Relaxed structures: RbGeSbBr6

One point defect at a time was put into RbGeSbBr6: Rb interstitial; Li interstitial. The perfect cell has 27 atoms. Its lattice was held, and the atoms relaxed.

RbGeSbBr6 (P312), relaxed in HSE06:
{"group": "P312", "cell": {"a": 7.277, "c": 7.716}, "sites": [["Br", "6l", 0.3721, 0.0008, 0.2883], ["Ge", "1d", "1/3", "2/3", 0.5], ["Rb", "1a", 0, 0, 0], ["Sb", "1f", "2/3", "1/3", 0.5]]}

RbGeSbBr6 (P312), relaxed in r2SCAN+D3(BJ)-ATM:
{"group": "P312", "cell": {"a": 7.233, "c": 7.379}, "sites": [["Br", "6l", 0.0008, 0.3743, 0.2761], ["Ge", "1d", "1/3", "2/3", 0.5], ["Rb", "1a", 0, 0, 0], ["Sb", "1f", "2/3", "1/3", 0.5]]}

A neutral Rb interstitial in RbGeSbBr6 (P312), 27-atom cell, spin-polarized, relaxed in HSE06 (doubtful: the cell's symmetry or starting geometry may have kept it from a lower structure):
{"group": "R32", "cell": {"a": 12.605, "c": 23.147}, "sites": [["Br", "18f", 0.0575, 0.8547, 0.7498], ["Br", "18f", 0.0854, 0.2056, 0.3938], ["Br", "18f", 0.0949, 0.5619, 0.7277], ["Ge", "9d", 0, 0.6626, 0], ["Rb", "3b", 0, 0, 0.5], ["Rb", "9e", 0, 0.3541, 0.5], ["Sb", "3a", 0, 0, 0], ["Sb", "6c", 0, 0, 0.3215]]}

A neutral Rb interstitial in RbGeSbBr6 (P312), 27-atom cell, spin-polarized, relaxed in PBEsol (doubtful: the cell's symmetry or starting geometry may have kept it from a lower structure):
{"group": "R32", "cell": {"a": 12.42, "c": 22.742}, "sites": [["Br", "18f", 0.0498, 0.8485, 0.2534], ["Br", "18f", 0.084, 0.2083, 0.8931], ["Br", "18f", 0.0959, 0.5619, 0.2291], ["Ge", "9e", 0, 0.6584, 0.5], ["Rb", "3a", 0, 0, 0], ["Rb", "9d", 0, 0.3556, 0], ["Sb", "3b", 0, 0, 0.5], ["Sb", "6c", 0, 0, 0.1808]]}

A neutral Rb interstitial in RbGeSbBr6 (P312), 27-atom cell, spin-polarized, relaxed in r2SCAN (doubtful: the cell's symmetry or starting geometry may have kept it from a lower structure):
{"group": "R32", "cell": {"a": 12.542, "c": 22.847}, "sites": [["Br", "18f", 0.0536, 0.8508, 0.7531], ["Br", "18f", 0.0832, 0.2069, 0.3931], ["Br", "18f", 0.0943, 0.5612, 0.7289], ["Ge", "9d", 0, 0.6614, 0], ["Rb", "3b", 0, 0, 0.5], ["Rb", "9e", 0, 0.3524, 0.5], ["Sb", "3a", 0, 0, 0], ["Sb", "6c", 0, 0, 0.3193]]}

A neutral Rb interstitial in RbGeSbBr6 (P312), 27-atom cell, spin-polarized, relaxed in r2SCAN+D3(BJ)-ATM (doubtful: the cell's symmetry or starting geometry may have kept it from a lower structure):
{"group": "R32", "cell": {"a": 12.528, "c": 22.138}, "sites": [["Br", "18f", 0.0442, 0.8433, 0.2595], ["Br", "18f", 0.0787, 0.2056, 0.8909], ["Br", "18f", 0.0933, 0.5607, 0.2298], ["Ge", "9e", 0, 0.659, 0.5], ["Rb", "3a", 0, 0, 0], ["Rb", "9d", 0, 0.3525, 0], ["Sb", "3b", 0, 0, 0.5], ["Sb", "6c", 0, 0, 0.1857]]}

A neutral Li interstitial in RbGeSbBr6 (P312), 27-atom cell, spin-polarized, relaxed in HSE06 (doubtful: the cell's symmetry or starting geometry may have kept it from a lower structure):
{"group": "R32", "cell": {"a": 12.605, "c": 23.147}, "sites": [["Br", "18f", 0.0872, 0.8565, 0.0659], ["Br", "18f", 0.089, 0.8928, 0.4217], ["Br", "18f", 0.0953, 0.8872, 0.7282], ["Ge", "9d", 0, 0.6655, 0], ["Li", "3b", 0, 0, 0.5], ["Rb", "9e", 0, 0.3554, 0.5], ["Sb", "3a", 0, 0, 0], ["Sb", "6c", 0, 0, 0.3459]]}

A neutral Li interstitial in RbGeSbBr6 (P312), 27-atom cell, spin-polarized, relaxed in PBEsol (doubtful: the cell's symmetry or starting geometry may have kept it from a lower structure):
{"group": "R32", "cell": {"a": 12.42, "c": 22.742}, "sites": [["Br", "18f", 0.0876, 0.8879, 0.9216], ["Br", "18f", 0.0897, 0.8591, 0.5665], ["Br", "18f", 0.0914, 0.8843, 0.2314], ["Ge", "9e", 0, 0.662, 0.5], ["Li", "3a", 0, 0, 0], ["Rb", "9d", 0, 0.3526, 0], ["Sb", "3b", 0, 0, 0.5], ["Sb", "6c", 0, 0, 0.1565]]}

A neutral Li interstitial in RbGeSbBr6 (P312), 27-atom cell, spin-polarized, relaxed in r2SCAN (doubtful: the cell's symmetry or starting geometry may have kept it from a lower structure):
{"group": "R32", "cell": {"a": 12.542, "c": 22.847}, "sites": [["Br", "18f", 0.0912, 0.8841, 0.7315], ["Br", "18f", 0.0913, 0.8581, 0.0663], ["Br", "18f", 0.0921, 0.8933, 0.4215], ["Ge", "9d", 0, 0.6643, 0], ["Li", "3b", 0, 0, 0.5], ["Rb", "9e", 0, 0.3553, 0.5], ["Sb", "3a", 0, 0, 0], ["Sb", "6c", 0, 0, 0.3442]]}

A neutral Li interstitial in RbGeSbBr6 (P312), 27-atom cell, spin-polarized, relaxed in r2SCAN+D3(BJ)-ATM (doubtful: the cell's symmetry or starting geometry may have kept it from a lower structure):
{"group": "R32", "cell": {"a": 12.528, "c": 22.138}, "sites": [["Br", "18f", 0.0765, 0.8733, 0.2405], ["Br", "18f", 0.0936, 0.8955, 0.919], ["Br", "18f", 0.0967, 0.5689, 0.2328], ["Ge", "9e", 0, 0.6632, 0.5], ["Li", "3a", 0, 0, 0], ["Rb", "9d", 0, 0.3522, 0], ["Sb", "3b", 0, 0, 0.5], ["Sb", "6c", 0, 0, 0.1619]]}
